Relaxed structures from a DFT study of interstitial Cu in Si (Fd-3m)

They can include metastable forms and reference structures, such as a clean host or a free molecule. Learned potentials proposed many of the starting structures, and made any amorphous part.

A periodic cell (CuSi54, charge +1), relaxed in r2SCAN with forces of up to 0.12 eV/Å left:
55
Lattice="8.1665 -8.1665 0 8.1665 0 8.1665 0 -8.1665 8.1665" pbc="T T T"
Si 7.484 -6.122 2.045
Si 4.767 -3.405 2.044
Si 2.001 -0.719 2
Si 8.847 -10.21 3.428
Si 6.123 -7.484 3.404
Si 3.406 -4.766 3.404
Si 7.48 -8.841 4.761
Si 4.764 -6.126 4.756
Si 10.196 -6.131 4.764
Si 2.05 -3.411 4.761
Si 7.484 -3.408 4.757
Si 4.759 -0.698 4.759
Si 8.85 -12.922 6.137
Si 6.135 -10.209 6.136
Si 11.561 -10.213 6.138
Si 3.405 -7.484 6.121
Si 8.846 -7.497 6.139
Si 6.123 -4.767 6.119
Si 7.491 -11.567 7.488
Si 10.206 -8.853 7.488
Si 4.764 -8.842 7.474
Si 2.05 -6.125 7.477
Si 7.478 -6.126 7.476
Si 12.926 -6.121 7.503
Si 4.764 -3.413 7.476
Si 10.173 -3.371 7.512
Si 7.505 -0.7 7.506
Si 8.843 -15.633 8.845
Si 3.421 -10.211 8.846
Si 14.27 -10.204 8.843
Si 6.132 -7.496 8.849
Si 8.848 -4.786 8.847
Si 6.135 -12.921 8.853
Si 11.565 -12.927 8.852
Si 8.847 -10.21 8.855
Si 11.56 -7.496 8.852
Si 10.208 -11.571 10.203
Si 7.488 -8.85 10.204
Si 12.928 -8.845 10.211
Si 4.766 -6.129 10.192
Si 10.213 -6.128 10.211
Si 7.524 -3.363 10.164
Si 11.526 -15.701 11.531
Si 14.339 -12.891 11.528
Si 8.852 -12.927 11.568
Si 6.133 -10.208 11.567
Si 11.565 -10.215 11.566
Si 8.849 -7.496 11.567
Cu 12.912 -14.275 12.924
Si 12.936 -11.559 12.928
Si 10.215 -8.847 12.925
Si 7.505 -6.121 12.924
Si 14.317 -15.679 14.327
Si 11.529 -12.892 14.341
Si 8.841 -10.203 14.278

A periodic cell (CuSi54, charge -1), relaxed in r2SCAN with forces of up to 0.16 eV/Å left:
55
Lattice="8.1665 -8.1665 0 8.1665 0 8.1665 0 -8.1665 8.1665" pbc="T T T"
Si 7.489 -6.126 2.026
Si 4.764 -3.4 2.027
Si 2.016 -0.704 2.011
Si 8.846 -10.21 3.426
Si 6.125 -7.487 3.394
Si 3.404 -4.765 3.395
Si 4.765 -6.126 4.748
Si 7.486 -8.845 4.764
Si 10.209 -6.109 4.761
Si 2.044 -3.405 4.764
Si 7.49 -3.403 4.753
Si 4.78 -0.688 4.755
Si 8.844 -12.94 6.128
Si 6.119 -10.212 6.13
Si 11.577 -10.207 6.13
Si 3.403 -7.485 6.125
Si 8.853 -7.481 6.131
Si 6.127 -4.766 6.123
Si 7.482 -11.575 7.483
Si 4.767 -8.845 7.478
Si 10.216 -8.845 7.483
Si 2.044 -6.123 7.48
Si 7.487 -6.128 7.479
Si 12.928 -6.126 7.452
Si 4.763 -3.406 7.479
Si 10.153 -3.341 7.514
Si 7.534 -0.728 7.502
Si 8.848 -15.647 8.847
Si 6.115 -12.943 8.844
Si 14.283 -10.209 8.847
Si 11.578 -7.476 8.845
Si 11.573 -12.935 8.854
Si 3.408 -10.201 8.851
Si 8.849 -10.21 8.852
Si 6.125 -7.486 8.853
Si 8.844 -4.772 8.852
Si 10.208 -11.568 10.207
Si 7.491 -8.852 10.207
Si 12.93 -8.85 10.192
Si 4.763 -6.131 10.193
Si 10.208 -6.125 10.192
Si 7.501 -3.382 10.182
Si 11.534 -15.689 11.554
Si 8.845 -12.932 11.573
Si 14.321 -12.905 11.556
Si 6.128 -10.217 11.573
Si 11.568 -10.204 11.574
Si 8.855 -7.49 11.573
Si 12.909 -11.563 12.931
Si 10.212 -8.849 12.92
Si 7.495 -6.146 12.923
Cu 12.906 -14.278 12.956
Si 14.322 -15.689 14.336
Si 8.847 -10.204 14.292
Si 11.521 -12.889 14.356

A periodic cell (CuSi54, net moment 1 μB), relaxed in r2SCAN:
55
Lattice="8.1665 -8.1665 0 8.1665 0 8.1665 0 -8.1665 8.1665" pbc="T T T"
Si 7.486 -6.125 2.036
Si 4.765 -3.403 2.036
Si 2.008 -0.712 1.999
Si 8.847 -10.209 3.424
Si 6.124 -7.487 3.401
Si 3.404 -4.765 3.402
Si 7.483 -8.845 4.762
Si 4.765 -6.126 4.754
Si 10.201 -6.124 4.762
Si 2.045 -3.407 4.763
Si 7.486 -3.405 4.757
Si 4.766 -0.692 4.758
Si 8.848 -12.93 6.134
Si 6.127 -10.21 6.135
Si 11.568 -10.211 6.135
Si 3.404 -7.485 6.125
Si 8.847 -7.49 6.136
Si 6.125 -4.766 6.123
Si 7.486 -11.571 7.487
Si 4.766 -8.842 7.479
Si 10.21 -8.848 7.486
Si 2.047 -6.123 7.481
Si 7.482 -6.128 7.48
Si 12.927 -6.125 7.479
Si 4.763 -3.409 7.48
Si 10.167 -3.358 7.505
Si 7.52 -0.713 7.497
Si 8.843 -15.641 8.843
Si 3.414 -10.208 8.846
Si 14.279 -10.204 8.842
Si 8.85 -4.778 8.845
Si 6.123 -12.933 8.85
Si 11.568 -12.93 8.856
Si 8.848 -10.21 8.853
Si 6.129 -7.491 8.855
Si 11.569 -7.487 8.851
Si 10.206 -11.568 10.208
Si 7.491 -8.852 10.208
Si 12.929 -8.849 10.203
Si 4.765 -6.128 10.198
Si 10.21 -6.126 10.203
Si 7.517 -3.369 10.165
Si 11.526 -15.699 11.542
Si 14.337 -12.89 11.54
Si 8.847 -12.93 11.573
Si 6.128 -10.212 11.572
Si 11.567 -10.21 11.573
Si 8.851 -7.491 11.572
Cu 12.913 -14.276 12.921
Si 12.926 -11.562 12.93
Si 10.213 -8.847 12.923
Si 7.498 -6.13 12.924
Si 14.315 -15.679 14.33
Si 11.53 -12.899 14.344
Si 8.845 -10.205 14.286

A periodic cell (CuSi54, charge +1), relaxed in r2SCAN with forces of up to 0.17 eV/Å left:
55
Lattice="8.1665 -8.1665 0 8.1665 0 8.1665 0 -8.1665 8.1665" pbc="T T T"
Si 7.498 -6.085 2.048
Si 2.045 -0.634 2.024
Si 4.735 -3.334 2.063
Si 8.822 -10.165 3.359
Si 6.072 -7.396 3.388
Si 3.384 -4.696 3.428
Si 7.436 -8.785 4.681
Si 10.218 -6.082 4.737
Si 4.767 -0.619 4.745
Si 4.734 -6.061 4.783
Si 7.482 -3.357 4.762
Si 2.013 -3.335 4.775
Si 8.823 -12.912 6.14
Si 6.107 -10.188 6.113
Si 11.586 -10.137 6.143
Si 3.392 -7.455 6.128
Si 8.853 -7.44 6.108
Si 6.126 -4.718 6.127
Cu 8.729 -9.992 6.33
Si 7.428 -11.597 7.534
Si 4.767 -8.81 7.475
Si 10.291 -8.722 7.54
Si 2.04 -6.09 7.487
Si 7.479 -6.099 7.471
Si 12.932 -6.073 7.465
Si 4.76 -3.364 7.483
Si 10.199 -3.363 7.479
Si 7.481 -0.639 7.479
Si 8.838 -15.615 8.845
Si 11.568 -12.892 8.84
Si 3.396 -10.167 8.836
Si 14.284 -10.162 8.841
Si 6.119 -7.449 8.838
Si 8.836 -4.73 8.833
Si 6.065 -12.919 8.918
Si 8.856 -10.161 8.862
Si 11.609 -7.37 8.925
Si 10.216 -11.537 10.197
Si 7.478 -8.799 10.199
Si 12.927 -8.819 10.214
Si 4.759 -6.089 10.186
Si 10.18 -6.05 10.238
Si 7.464 -3.378 10.181
Si 11.569 -15.611 11.554
Si 8.844 -12.876 11.574
Si 14.282 -12.901 11.555
Si 6.128 -10.16 11.576
Si 11.556 -10.169 11.575
Si 8.839 -7.452 11.577
Si 12.92 -11.55 12.905
Si 10.198 -8.811 12.93
Si 7.47 -6.087 12.914
Si 14.291 -15.611 14.295
Si 11.557 -12.886 14.291
Si 8.84 -10.168 14.295

A periodic cell (CuSi54, charge +1), relaxed in r2SCAN:
55
Lattice="8.1665 -8.1665 0 8.1665 0 8.1665 0 -8.1665 8.1665" pbc="T T T"
Si 7.472 -6.09 2.042
Si 4.751 -3.374 2.024
Si 2.038 -0.657 2.023
Si 8.836 -10.182 3.377
Si 6.125 -7.46 3.405
Si 3.408 -4.776 3.36
Si 7.475 -8.837 4.747
Si 1.996 -3.446 4.68
Si 4.742 -0.654 4.727
Si 4.754 -6.107 4.752
Si 10.187 -6.096 4.759
Si 7.468 -3.372 4.758
Si 8.839 -12.917 6.121
Si 11.462 -10.251 6.064
Si 6.114 -10.188 6.116
Si 3.393 -7.465 6.115
Si 8.825 -7.466 6.107
Si 6.113 -4.741 6.113
Cu 13.168 -9.084 7.184
Si 7.475 -11.55 7.462
Si 4.753 -8.825 7.465
Si 10.164 -8.85 7.457
Si 2.035 -6.106 7.471
Si 7.467 -6.11 7.465
Si 12.941 -6.071 7.458
Si 4.732 -3.414 7.477
Si 10.201 -3.37 7.469
Si 7.507 -0.639 7.483
Si 6.124 -12.896 8.849
Si 3.396 -10.182 8.834
Si 8.821 -10.201 8.847
Si 6.11 -7.469 8.832
Si 11.594 -7.503 8.804
Si 8.864 -4.772 8.809
Si 8.841 -15.606 8.863
Si 11.536 -12.914 8.864
Si 14.322 -10.227 8.908
Si 10.184 -11.547 10.207
Si 7.465 -8.827 10.188
Si 12.938 -8.844 10.225
Si 4.753 -6.112 10.19
Si 10.226 -6.138 10.156
Si 7.526 -3.434 10.199
Si 14.273 -12.908 11.545
Si 8.864 -7.486 11.527
Si 11.54 -15.614 11.566
Si 8.827 -12.901 11.577
Si 6.113 -10.189 11.562
Si 11.553 -10.2 11.57
Si 7.534 -6.074 12.845
Si 12.928 -11.55 12.917
Si 10.203 -8.826 12.918
Si 14.341 -15.541 14.235
Si 11.553 -12.899 14.276
Si 8.834 -10.183 14.28

A periodic cell (CuSi54, net moment 1 μB), relaxed in r2SCAN with forces of up to 0.23 eV/Å left:
55
Lattice="8.1665 -8.1665 0 8.1665 0 8.1665 0 -8.1665 8.1665" pbc="T T T"
Si 7.476 -6.171 2.046
Si 2.035 -0.726 2.043
Si 4.756 -3.46 2.054
Si 8.893 -10.332 3.366
Si 6.124 -7.538 3.416
Si 3.369 -4.803 3.399
Si 7.549 -8.95 4.679
Si 4.737 -6.159 4.753
Si 10.196 -6.167 4.761
Si 2.042 -3.47 4.766
Si 7.472 -3.442 4.763
Si 4.749 -0.727 4.77
Si 8.828 -12.969 6.138
Si 6.125 -10.254 6.125
Si 11.551 -10.256 6.132
Cu 6.161 -7.684 6.058
Si 3.367 -7.522 6.15
Si 8.841 -7.546 6.12
Si 6.101 -4.79 6.134
Si 7.476 -11.607 7.494
Si 4.704 -8.92 7.527
Si 10.195 -8.896 7.487
Si 2.015 -6.158 7.499
Si 7.474 -6.158 7.49
Si 12.919 -6.172 7.497
Si 10.187 -3.458 7.478
Si 4.743 -3.438 7.491
Si 7.472 -0.727 7.497
Si 8.834 -15.703 8.864
Si 6.114 -12.975 8.86
Si 11.551 -12.966 8.859
Si 3.367 -10.295 8.882
Si 14.28 -10.258 8.861
Si 8.834 -10.248 8.86
Si 6.099 -7.53 8.88
Si 11.556 -7.536 8.859
Si 8.847 -4.817 8.864
Si 10.193 -11.608 10.215
Si 7.472 -8.889 10.217
Si 12.923 -8.892 10.214
Si 4.742 -6.16 10.22
Si 10.195 -6.182 10.212
Si 7.469 -3.47 10.198
Si 11.554 -15.701 11.581
Si 8.832 -12.974 11.577
Si 14.28 -12.975 11.586
Si 6.109 -10.252 11.579
Si 11.556 -10.246 11.58
Si 8.831 -7.53 11.584
Si 12.915 -11.61 12.931
Si 10.192 -8.889 12.936
Si 7.472 -6.169 12.941
Si 14.277 -15.7 14.307
Si 11.559 -12.978 14.301
Si 8.831 -10.253 14.303

A periodic cell (CuSi54, charge -1), relaxed in r2SCAN with forces of up to 0.17 eV/Å left:
55
Lattice="8.1665 -8.1665 0 8.1665 0 8.1665 0 -8.1665 8.1665" pbc="T T T"
Si 7.515 -6.137 2.025
Cu 4.609 -5.958 2.004
Si 2.051 -0.685 2.031
Si 4.75 -3.392 2.053
Si 8.835 -10.188 3.407
Si 6.118 -7.478 3.391
Si 3.335 -4.704 3.499
Si 7.502 -8.856 4.744
Si 4.757 -6.119 4.722
Si 10.216 -6.125 4.761
Si 7.49 -3.414 4.762
Si 1.97 -3.316 4.8
Si 4.771 -0.677 4.761
Si 8.839 -12.927 6.13
Si 6.129 -10.194 6.112
Si 11.571 -10.192 6.133
Si 3.416 -7.472 6.121
Si 8.839 -7.486 6.11
Si 6.114 -4.778 6.12
Si 7.495 -11.536 7.458
Si 4.767 -8.85 7.467
Si 10.185 -8.849 7.453
Si 2.043 -6.117 7.463
Si 7.491 -6.128 7.467
Si 12.941 -6.132 7.474
Si 4.763 -3.4 7.467
Si 10.218 -3.406 7.487
Si 7.501 -0.692 7.488
Si 8.869 -15.655 8.846
Si 6.176 -12.908 8.836
Si 11.575 -12.932 8.838
Si 14.301 -10.229 8.848
Si 6.131 -7.491 8.837
Si 11.549 -7.529 8.843
Si 8.85 -4.77 8.849
Si 3.411 -10.206 8.853
Si 8.849 -10.2 8.86
Si 10.211 -11.567 10.199
Si 12.945 -8.872 10.191
Si 7.491 -8.847 10.212
Si 4.772 -6.128 10.194
Si 10.207 -6.111 10.215
Si 7.499 -3.405 10.199
Si 11.574 -15.653 11.57
Si 8.859 -12.939 11.57
Si 14.299 -12.93 11.57
Si 6.126 -10.21 11.581
Si 11.581 -10.217 11.571
Si 8.856 -7.485 11.581
Si 12.936 -11.57 12.929
Si 10.224 -8.849 12.928
Si 7.492 -6.127 12.927
Si 14.301 -15.655 14.3
Si 11.584 -12.941 14.297
Si 8.858 -10.216 14.295

A periodic cell (CuSi128, charge -1), relaxed in r2SCAN:
129
Lattice="10.8887 -10.8887 0 10.8887 0 10.8887 0 -10.8887 10.8887" pbc="T T T"
Si 10.208 -8.848 2.039
Si 7.485 -6.124 2.039
Si 4.763 -3.406 2.045
Si 2.037 -0.679 2.045
Si 11.567 -12.929 3.411
Si 8.846 -10.207 3.403
Si 6.125 -7.486 3.403
Si 3.402 -4.764 3.412
Si 4.743 -0.702 4.736
Si 10.207 -11.567 4.768
Si 7.485 -8.847 4.763
Si 12.928 -8.845 4.767
Si 4.765 -6.125 4.767
Si 10.209 -6.123 4.764
Si 2.04 -3.402 4.768
Si 7.487 -3.406 4.765
Si 11.572 -15.648 6.138
Si 8.846 -12.933 6.131
Si 14.287 -12.934 6.136
Si 6.124 -10.208 6.131
Si 11.571 -10.207 6.131
Si 3.4 -7.487 6.131
Si 8.847 -7.486 6.13
Si 6.125 -4.761 6.131
Si 10.201 -14.293 7.493
Si 7.484 -11.571 7.491
Si 12.933 -11.563 7.491
Si 4.762 -8.849 7.491
Si 10.21 -8.845 7.49
Si 15.645 -8.839 7.487
Si 2.038 -6.131 7.492
Si 7.487 -6.123 7.491
Si 12.929 -6.117 7.49
Si 4.77 -3.4 7.491
Si 10.216 -3.406 7.489
Si 7.495 -0.693 7.484
Si 14.289 -15.651 8.85
Si 11.569 -18.383 8.858
Si 8.839 -15.652 8.859
Si 6.121 -12.935 8.853
Si 11.571 -12.931 8.851
Si 17.019 -12.932 8.856
Si 3.397 -10.211 8.853
Si 8.847 -10.208 8.854
Si 14.292 -10.202 8.857
Si 6.125 -7.487 8.854
Si 11.572 -7.482 8.853
Si 8.85 -4.76 8.853
Si 10.203 -17.019 10.212
Si 7.483 -14.293 10.211
Si 12.93 -14.292 10.213
Si 4.762 -11.571 10.212
Si 10.209 -11.571 10.214
Si 15.658 -11.564 10.21
Si 2.039 -8.851 10.211
Si 7.486 -8.847 10.214
Si 12.932 -8.843 10.209
Si 18.373 -8.847 10.204
Si 4.761 -6.123 10.213
Si 10.21 -6.122 10.213
Si 15.609 -6.073 10.238
Si 7.488 -3.401 10.21
Si 12.929 -3.402 10.213
Si 10.25 -0.721 10.233
Si 11.576 -21.098 11.582
Si 8.841 -18.381 11.576
Si 14.286 -18.378 11.577
Si 11.566 -15.655 11.574
Si 6.122 -15.641 11.585
Si 17.015 -15.649 11.575
Si 3.398 -12.933 11.58
Si 8.844 -12.935 11.577
Si 14.294 -12.928 11.574
Si 19.736 -12.938 11.581
Si 6.124 -10.209 11.579
Si 11.573 -10.206 11.576
Si 17.016 -10.203 11.575
Si 8.847 -7.485 11.579
Si 14.283 -7.484 11.581
Si 11.571 -4.76 11.58
Si 12.93 -17.013 12.934
Si 10.208 -14.291 12.934
Si 15.652 -14.292 12.934
Si 7.484 -11.571 12.934
Si 12.929 -11.57 12.934
Si 18.375 -11.568 12.927
Si 4.763 -8.848 12.935
Si 10.208 -8.847 12.934
Si 15.653 -8.845 12.927
Si 7.485 -6.124 12.935
Si 12.933 -6.125 12.934
Si 10.206 -3.399 12.933
Si 14.278 -21.093 14.291
Si 11.57 -18.378 14.294
Si 17.012 -18.377 14.293
Si 8.844 -15.651 14.293
Si 14.291 -15.653 14.302
Si 19.73 -15.641 14.292
Si 6.127 -12.944 14.29
Si 11.568 -12.931 14.302
Si 17.015 -12.931 14.294
Si 8.846 -10.21 14.292
Si 14.29 -10.206 14.293
Si 11.578 -7.49 14.293
Si 7.485 -8.85 15.638
Si 10.226 -6.104 15.631
Si 15.653 -17.014 15.662
Si 12.93 -14.292 15.656
Si 18.371 -14.289 15.656
Si 10.207 -11.57 15.662
Si 15.651 -11.569 15.653
Si 12.931 -8.848 15.656
Si 16.989 -21.124 16.996
Si 14.28 -18.371 17.024
Si 19.757 -18.355 17
Si 11.572 -15.651 17.021
Si 17.007 -15.64 17.025
Si 8.852 -12.947 17.023
Si 14.288 -12.933 17.021
Si 11.581 -10.215 17.024
Cu 18.354 -19.728 18.406
Si 18.363 -17.002 18.379
Si 15.646 -14.289 18.378
Si 12.931 -11.577 18.379
Si 10.219 -8.858 18.376
Si 14.274 -15.634 19.746
Si 11.583 -12.947 19.746
Si 19.768 -21.131 19.774
Si 16.972 -18.337 19.784

A periodic cell (CuSi128, net moment 1 μB), relaxed in r2SCAN:
129
Lattice="10.8887 -10.8887 0 10.8887 0 10.8887 0 -10.8887 10.8887" pbc="T T T"
Si 10.21 -8.849 2.044
Si 7.482 -6.122 2.044
Si 4.761 -3.405 2.043
Si 2.036 -0.683 2.04
Si 11.569 -12.93 3.409
Si 8.845 -10.207 3.406
Si 6.125 -7.487 3.406
Si 3.402 -4.764 3.409
Si 4.735 -0.707 4.727
Si 10.208 -11.568 4.764
Si 7.486 -8.847 4.766
Si 12.926 -8.848 4.768
Si 4.765 -6.124 4.764
Si 10.211 -6.121 4.769
Si 2.042 -3.402 4.766
Si 7.485 -3.407 4.767
Si 11.573 -15.648 6.135
Si 8.847 -12.926 6.13
Si 14.287 -12.934 6.134
Si 6.124 -10.209 6.13
Si 11.566 -10.207 6.131
Si 3.407 -7.486 6.13
Si 8.848 -7.485 6.13
Si 6.126 -4.767 6.131
Si 10.204 -14.289 7.488
Si 7.483 -11.569 7.491
Si 12.928 -11.567 7.488
Si 4.764 -8.849 7.491
Si 10.208 -8.845 7.491
Si 15.639 -8.847 7.489
Si 2.044 -6.127 7.487
Si 7.489 -6.125 7.49
Si 12.929 -6.121 7.492
Si 4.766 -3.405 7.487
Si 10.211 -3.405 7.491
Si 7.487 -0.698 7.488
Si 11.575 -18.371 8.861
Si 14.293 -15.654 8.855
Si 8.85 -15.649 8.861
Si 6.123 -12.931 8.853
Si 11.567 -12.929 8.855
Si 17.009 -12.936 8.86
Si 3.401 -10.21 8.852
Si 8.847 -10.209 8.852
Si 14.287 -10.213 8.86
Si 6.125 -7.486 8.852
Si 11.57 -7.484 8.853
Si 8.848 -4.762 8.853
Si 10.206 -17.016 10.216
Si 7.482 -14.291 10.211
Si 12.93 -14.292 10.211
Si 4.761 -11.571 10.211
Si 10.206 -11.569 10.216
Si 15.654 -11.568 10.215
Si 2.043 -8.85 10.211
Si 7.486 -8.848 10.21
Si 12.93 -8.845 10.211
Si 18.373 -8.846 10.217
Si 4.765 -6.127 10.216
Si 10.211 -6.121 10.21
Si 15.614 -6.081 10.234
Si 7.488 -3.404 10.211
Si 12.928 -3.401 10.214
Si 10.244 -0.715 10.23
Si 11.574 -21.095 11.579
Si 8.847 -18.374 11.582
Si 14.289 -18.377 11.578
Si 11.569 -15.653 11.576
Si 17.014 -15.651 11.577
Si 6.125 -15.644 11.581
Si 3.4 -12.933 11.575
Si 8.844 -12.934 11.578
Si 14.291 -12.931 11.576
Si 19.734 -12.934 11.577
Si 6.124 -10.209 11.572
Si 11.571 -10.207 11.577
Si 17.012 -10.21 11.581
Si 8.848 -7.485 11.571
Si 14.286 -7.486 11.578
Si 11.571 -4.762 11.575
Si 12.93 -17.014 12.935
Si 10.208 -14.292 12.935
Si 15.652 -14.292 12.935
Si 7.483 -11.568 12.933
Si 12.931 -11.569 12.935
Si 18.377 -11.571 12.933
Si 4.765 -8.851 12.932
Si 10.206 -8.845 12.932
Si 15.651 -8.844 12.932
Si 7.489 -6.127 12.932
Si 12.933 -6.123 12.931
Si 10.211 -3.397 12.928
Si 14.275 -21.092 14.286
Si 11.568 -18.375 14.297
Si 17.008 -18.371 14.294
Si 8.847 -15.654 14.297
Si 14.29 -15.652 14.299
Si 19.729 -15.637 14.285
Si 6.129 -12.944 14.287
Si 11.571 -12.933 14.299
Si 17.013 -12.929 14.298
Si 8.851 -10.214 14.295
Si 14.293 -10.208 14.297
Si 11.581 -7.491 14.289
Si 7.485 -8.848 15.639
Si 10.234 -6.094 15.618
Si 15.65 -17.012 15.66
Si 12.931 -14.292 15.658
Si 18.375 -14.288 15.658
Si 10.21 -11.573 15.659
Si 15.649 -11.572 15.659
Si 12.934 -8.847 15.658
Si 16.977 -21.136 16.989
Si 14.283 -18.371 17.02
Si 19.774 -18.341 16.987
Si 11.572 -15.651 17.023
Si 17.008 -15.645 17.02
Si 8.852 -12.941 17.018
Si 14.288 -12.934 17.024
Si 11.576 -10.214 17.019
Cu 18.359 -19.722 18.37
Si 18.373 -17 18.379
Si 15.65 -14.29 18.38
Si 12.931 -11.572 18.379
Si 10.225 -8.847 18.378
Si 14.275 -15.635 19.739
Si 11.581 -12.944 19.738
Si 19.764 -21.127 19.773
Si 16.977 -18.342 19.783

A periodic cell (CuSi128, charge +1), relaxed in r2SCAN:
129
Lattice="10.8887 -10.8887 0 10.8887 0 10.8887 0 -10.8887 10.8887" pbc="T T T"
Si 10.208 -8.846 2.045
Si 7.487 -6.126 2.045
Si 4.757 -3.402 2.043
Si 2.042 -0.685 2.045
Si 11.565 -12.926 3.407
Si 8.848 -10.209 3.403
Si 6.125 -7.486 3.404
Si 3.405 -4.766 3.408
Si 4.73 -0.714 4.729
Si 10.207 -11.567 4.77
Si 7.487 -8.847 4.764
Si 12.929 -8.844 4.767
Si 4.766 -6.127 4.768
Si 10.205 -6.127 4.769
Si 2.041 -3.402 4.759
Si 7.488 -3.405 4.766
Si 11.577 -15.644 6.131
Si 8.848 -12.933 6.128
Si 14.283 -12.938 6.131
Si 6.127 -10.206 6.129
Si 11.573 -10.208 6.127
Si 3.401 -7.485 6.128
Si 8.845 -7.488 6.13
Si 6.124 -4.761 6.127
Si 10.21 -14.291 7.489
Si 7.488 -11.571 7.488
Si 12.93 -11.571 7.49
Si 4.763 -8.846 7.488
Si 10.211 -8.848 7.488
Si 15.633 -8.85 7.49
Si 2.042 -6.124 7.489
Si 7.485 -6.122 7.488
Si 12.929 -6.127 7.486
Si 4.763 -3.403 7.489
Si 10.207 -3.404 7.488
Si 7.485 -0.701 7.486
Si 6.127 -12.932 8.849
Si 3.403 -10.206 8.85
Si 8.846 -10.206 8.848
Si 6.127 -7.487 8.848
Si 11.571 -7.487 8.849
Si 8.846 -4.762 8.85
Si 11.57 -18.365 8.858
Si 8.858 -15.652 8.859
Si 14.292 -15.653 8.85
Si 11.568 -12.929 8.852
Si 17.005 -12.931 8.858
Si 14.29 -10.22 8.86
Si 10.218 -17.005 10.22
Si 7.488 -14.291 10.21
Si 12.931 -14.292 10.208
Si 4.768 -11.567 10.208
Si 10.207 -11.567 10.21
Si 15.645 -11.579 10.22
Si 2.042 -8.846 10.21
Si 7.486 -8.847 10.212
Si 12.93 -8.848 10.211
Si 18.372 -8.845 10.231
Si 4.766 -6.126 10.209
Si 10.205 -6.128 10.208
Si 15.617 -6.089 10.245
Si 7.486 -3.403 10.211
Si 12.932 -3.404 10.215
Si 10.239 -0.711 10.239
Si 11.576 -21.091 11.579
Si 8.857 -18.365 11.572
Si 14.292 -18.373 11.569
Si 17.013 -15.653 11.57
Si 6.131 -15.643 11.58
Si 11.577 -15.646 11.579
Si 3.405 -12.925 11.567
Si 8.849 -12.93 11.571
Si 14.285 -12.937 11.579
Si 19.731 -12.936 11.579
Si 6.125 -10.207 11.573
Si 11.569 -10.21 11.571
Si 17.004 -10.218 11.573
Si 8.846 -7.487 11.574
Si 14.283 -7.491 11.58
Si 11.565 -4.766 11.567
Si 12.931 -17.017 12.933
Si 10.206 -14.291 12.934
Si 15.657 -14.291 12.933
Si 7.487 -11.57 12.93
Si 12.931 -11.566 12.934
Si 18.374 -11.569 12.934
Si 4.764 -8.844 12.932
Si 10.209 -8.848 12.932
Si 15.653 -8.848 12.934
Si 7.485 -6.126 12.932
Si 12.931 -6.117 12.931
Si 10.213 -3.403 12.933
Si 14.283 -21.088 14.285
Si 11.567 -18.372 14.295
Si 17.006 -18.367 14.295
Si 8.849 -15.654 14.294
Si 14.284 -15.644 14.287
Si 19.729 -15.644 14.286
Si 6.131 -12.94 14.284
Si 11.577 -12.937 14.288
Si 17.012 -12.928 14.296
Si 8.857 -10.219 14.291
Si 14.293 -10.209 14.295
Si 11.58 -7.491 14.284
Si 15.644 -17.005 15.645
Si 10.218 -11.577 15.647
Si 7.488 -8.85 15.636
Si 10.243 -6.091 15.619
Si 12.931 -14.292 15.66
Si 18.373 -14.29 15.656
Si 15.655 -11.566 15.657
Si 12.932 -8.847 15.656
Si 16.974 -21.139 16.976
Si 14.294 -18.365 17.007
Si 19.778 -18.335 16.976
Si 11.567 -15.654 17.014
Si 17.005 -15.655 17.007
Si 8.857 -12.931 17.005
Si 14.293 -12.928 17.014
Si 11.572 -10.218 17.007
Cu 18.361 -19.722 18.368
Si 18.377 -16.996 18.378
Si 15.655 -14.29 18.374
Si 12.933 -11.568 18.377
Si 10.228 -8.846 18.375
Si 14.284 -15.644 19.728
Si 11.578 -12.939 19.731
Si 19.769 -21.13 19.773
Si 16.973 -18.335 19.78
